Relaxed structures: BaRhO3

In BaRhO3, every Ba atom was replaced by Sr or Pb. Each began in the structure of BaRhO3, and the atoms and the lattice relaxed within its symmetry.

BaRhO3 (P63/mmc), unstable to distortion according to a learned potential, relaxed in r2SCAN (VASP):
{"group": "P6_3/mmc", "cell": {"a": 5.758, "c": 4.982}, "sites": [["Ba", "2c", "1/3", "2/3", 0.25], ["O", "6h", 0.1579, 0.3157, 0.75], ["Rh", "2a", 0, 0, 0]]}

BaRhO3 (P63/mmc), unstable to distortion according to a learned potential, relaxed in PBEsol (VASP):
{"group": "P6_3/mmc", "cell": {"a": 5.679, "c": 4.989}, "sites": [["Ba", "2c", "1/3", "2/3", 0.25], ["O", "6h", 0.1587, 0.3174, 0.75], ["Rh", "2a", 0, 0, 0]]}

BaRhO3 (P63/mmc), unstable to distortion according to a learned potential, relaxed in WC (GPAW):
{"group": "P6_3/mmc", "cell": {"a": 5.712, "c": 5.011}, "sites": [["Ba", "2c", "1/3", "2/3", 0.25], ["O", "6h", 0.1589, 0.3178, 0.75], ["Rh", "2a", 0, 0, 0]]}

BaRhO3 (P63/mmc), unstable to distortion according to a learned potential, relaxed in vdW-DF2 (SIESTA):
{"group": "P6_3/mmc", "cell": {"a": 5.932, "c": 5.199}, "sites": [["Ba", "2c", "1/3", "2/3", 0.25], ["O", "6h", 0.158, 0.316, 0.75], ["Rh", "2a", 0, 0, 0]]}

SrRhO3 (P63/mmc), unstable to distortion according to a learned potential, relaxed in PBEsol (VASP):
{"group": "P6_3/mmc", "cell": {"a": 5.47, "c": 4.96}, "sites": [["O", "6h", 0.1646, 0.3292, 0.75], ["Rh", "2a", 0, 0, 0], ["Sr", "2c", "1/3", "2/3", 0.25]]}

SrRhO3 (P63/mmc), unstable to distortion according to a learned potential, relaxed in WC (GPAW):
{"group": "P6_3/mmc", "cell": {"a": 5.478, "c": 4.986}, "sites": [["O", "6h", 0.1653, 0.3306, 0.75], ["Rh", "2a", 0, 0, 0], ["Sr", "2c", "1/3", "2/3", 0.25]]}

SrRhO3 (P63/mmc), unstable to distortion according to a learned potential, relaxed in HSE06 (our DFT code):
{"group": "P6_3/mmc", "cell": {"a": 5.55, "c": 4.886}, "sites": [["O", "6h", 0.1624, 0.3247, 0.75], ["Rh", "2a", 0, 0, 0], ["Sr", "2c", "1/3", "2/3", 0.25]]}

PbRhO3 (P63/mmc), unstable to distortion according to a learned potential, relaxed in PBEsol (VASP) (doubtful: two programs disagree under PBEsol):
{"group": "P6_3/mmc", "cell": {"a": 5.501, "c": 5.007}, "sites": [["O", "6h", 0.1625, 0.325, 0.75], ["Pb", "2c", "1/3", "2/3", 0.25], ["Rh", "2a", 0, 0, 0]]}

PbRhO3 (P63/mmc), unstable to distortion according to a learned potential, relaxed in WC (GPAW):
{"group": "P6_3/mmc", "cell": {"a": 5.504, "c": 5.035}, "sites": [["O", "6h", 0.1634, 0.3267, 0.75], ["Pb", "2c", "1/3", "2/3", 0.25], ["Rh", "2a", 0, 0, 0]]}

PbRhO3 (P63/mmc), unstable to distortion according to a learned potential, relaxed in HSE06 (our DFT code):
{"group": "P6_3/mmc", "cell": {"a": 5.59, "c": 4.914}, "sites": [["O", "6h", 0.1604, 0.3209, 0.75], ["Pb", "2c", "1/3", "2/3", 0.25], ["Rh", "2a", 0, 0, 0]]}

PbRhO3 (P63/mmc), unstable to distortion according to a learned potential, relaxed in vdW-DF2 (SIESTA):
{"group": "P6_3/mmc", "cell": {"a": 5.758, "c": 5.241}, "sites": [["O", "6h", 0.1608, 0.3216, 0.75], ["Pb", "2c", "1/3", "2/3", 0.25], ["Rh", "2a", 0, 0, 0]]}

PbRhO3 (P63/mmc), held on the lattice of BaRhO3, relaxed in r2SCAN (VASP):
{"group": "P6_3/mmc", "cell": {"a": 5.758, "c": 4.982}, "sites": [["O", "6h", 0.1578, 0.3156, 0.75], ["Pb", "2c", "1/3", "2/3", 0.25], ["Rh", "2a", 0, 0, 0]]}

PbRhO3 (P63/mmc), held on the lattice of BaRhO3, relaxed in PBEsol (VASP):
{"group": "P6_3/mmc", "cell": {"a": 5.679, "c": 4.989}, "sites": [["O", "6h", 0.1586, 0.3172, 0.75], ["Pb", "2c", "1/3", "2/3", 0.25], ["Rh", "2a", 0, 0, 0]]}

PbRhO3 (P63/mmc), held on the lattice of BaRhO3, relaxed in WC (GPAW):
{"group": "P6_3/mmc", "cell": {"a": 5.712, "c": 5.011}, "sites": [["O", "6h", 0.1588, 0.3176, 0.75], ["Pb", "2c", "1/3", "2/3", 0.25], ["Rh", "2a", 0, 0, 0]]}

PbRhO3 (P63/mmc), held on the lattice of BaRhO3, relaxed in HSE06 (our DFT code):
{"group": "P6_3/mmc", "cell": {"a": 5.782, "c": 4.914}, "sites": [["O", "6h", 0.1561, 0.3123, 0.75], ["Pb", "2c", "1/3", "2/3", 0.25], ["Rh", "2a", 0, 0, 0]]}
